Relaxed structures: CaZnSi2O6

Shear strain was applied to CaZnSi2O6 between [100] and [010]. The strain is the decrease of the right angle between them, in hundredths of a radian. Only the atoms relaxed in the strained cells.

CaZnSi2O6 (C2/c), +0.75% shear strain between [100] and [010], relaxed in r2SCAN:
{"group": "P-1", "cell": {"a": 5.256, "b": 6.616, "c": 6.666, "alpha": 84.72, "beta": 78.26, "gamma": 78.33}, "sites": [["Ca", "2i", 0.2508, 0.3, 0.7019], ["O", "2i", 0.0049, 0.3315, 0.3684], ["O", "2i", 0.144, 0.9731, 0.7943], ["O", "2i", 0.1777, 0.61, 0.1115], ["O", "2i", 0.3227, 0.8889, 0.3907], ["O", "2i", 0.3561, 0.205, 0.028], ["O", "2i", 0.4949, 0.6311, 0.6687], ["Si", "2i", 0.2303, 0.8068, 0.6206], ["Si", "2i", 0.2701, 0.379, 0.1942], ["Zn", "2i", 0.2497, 0.9061, 0.0946]]}

CaZnSi2O6 (C2/c), +0.75% shear strain between [100] and [010], relaxed in PBEsol:
{"group": "P-1", "cell": {"a": 5.26, "b": 6.612, "c": 6.661, "alpha": 84.54, "beta": 78.15, "gamma": 78.23}, "sites": [["Ca", "2i", 0.2508, 0.3001, 0.702], ["O", "2i", 0.0045, 0.332, 0.3701], ["O", "2i", 0.1437, 0.9748, 0.7947], ["O", "2i", 0.175, 0.6117, 0.1101], ["O", "2i", 0.3253, 0.8903, 0.3889], ["O", "2i", 0.3564, 0.2046, 0.0264], ["O", "2i", 0.4952, 0.6294, 0.6682], ["Si", "2i", 0.2304, 0.8076, 0.6201], ["Si", "2i", 0.27, 0.3794, 0.1935], ["Zn", "2i", 0.2497, 0.906, 0.0949]]}

CaZnSi2O6 (C2/c), +1.5% shear strain between [100] and [010], relaxed in r2SCAN:
{"group": "P-1", "cell": {"a": 5.256, "b": 6.592, "c": 6.691, "alpha": 84.72, "beta": 78.22, "gamma": 78.37}, "sites": [["Ca", "2i", 0.2517, 0.3009, 0.7029], ["O", "2i", 0.0046, 0.3318, 0.3681], ["O", "2i", 0.1441, 0.9737, 0.794], ["O", "2i", 0.1779, 0.6103, 0.1116], ["O", "2i", 0.3228, 0.8891, 0.3911], ["O", "2i", 0.3561, 0.2046, 0.0286], ["O", "2i", 0.4949, 0.6309, 0.6687], ["Si", "2i", 0.2305, 0.8073, 0.6204], ["Si", "2i", 0.2702, 0.3788, 0.1947], ["Zn", "2i", 0.2494, 0.9065, 0.095]]}

CaZnSi2O6 (C2/c), +1.5% shear strain between [100] and [010], relaxed in PBEsol:
{"group": "P-1", "cell": {"a": 5.26, "b": 6.587, "c": 6.686, "alpha": 84.53, "beta": 78.12, "gamma": 78.26}, "sites": [["Ca", "2i", 0.2517, 0.3011, 0.7031], ["O", "2i", 0.0042, 0.3322, 0.3698], ["O", "2i", 0.1439, 0.9753, 0.7944], ["O", "2i", 0.1752, 0.612, 0.1103], ["O", "2i", 0.3255, 0.8905, 0.3892], ["O", "2i", 0.3565, 0.2042, 0.027], ["O", "2i", 0.4952, 0.6292, 0.6683], ["Si", "2i", 0.2307, 0.8081, 0.6199], ["Si", "2i", 0.2701, 0.3792, 0.1941], ["Zn", "2i", 0.2494, 0.9064, 0.0953]]}

CaZnSi2O6 (C2/c), +2.25% shear strain between [100] and [010], relaxed in r2SCAN:
{"group": "P-1", "cell": {"a": 5.256, "b": 6.567, "c": 6.716, "alpha": 84.72, "beta": 78.19, "gamma": 78.41}, "sites": [["Ca", "2i", 0.2525, 0.3018, 0.704], ["O", "2i", 0.0043, 0.332, 0.3678], ["O", "2i", 0.1442, 0.9742, 0.7936], ["O", "2i", 0.1781, 0.6107, 0.1118], ["O", "2i", 0.3229, 0.8894, 0.3914], ["O", "2i", 0.3562, 0.2043, 0.0292], ["O", "2i", 0.4949, 0.6307, 0.6688], ["Si", "2i", 0.2309, 0.8078, 0.6202], ["Si", "2i", 0.2703, 0.3786, 0.1953], ["Zn", "2i", 0.2491, 0.9069, 0.0954]]}

CaZnSi2O6 (C2/c), +2.25% shear strain between [100] and [010], relaxed in PBEsol:
{"group": "P-1", "cell": {"a": 5.26, "b": 6.562, "c": 6.711, "alpha": 84.53, "beta": 78.08, "gamma": 78.3}, "sites": [["Ca", "2i", 0.2526, 0.302, 0.7043], ["O", "2i", 0.0038, 0.3324, 0.3695], ["O", "2i", 0.144, 0.9759, 0.794], ["O", "2i", 0.1754, 0.6123, 0.1104], ["O", "2i", 0.3257, 0.8907, 0.3895], ["O", "2i", 0.3565, 0.2039, 0.0276], ["O", "2i", 0.4953, 0.629, 0.6683], ["Si", "2i", 0.2311, 0.8086, 0.6197], ["Si", "2i", 0.2702, 0.379, 0.1947], ["Zn", "2i", 0.2491, 0.9067, 0.0957]]}
